Relaxed structures: BaHg2As2

In BaHg2As2, every Ba atom was replaced by Ca or Sr. Each began in the structure of BaHg2As2, and the atoms and the lattice relaxed within its symmetry.

SrHg2As2 (I4/mmm), held on the lattice of BaHg2As2, relaxed in PBEsol (Quantum ESPRESSO):
{"group": "I4/mmm", "cell": {"a": 4.541, "c": 12.339}, "sites": [["As", "4e", 0, 0, 0.3968], ["Hg", "4d", 0, 0.5, 0.25], ["Sr", "2a", 0, 0, 0]]}
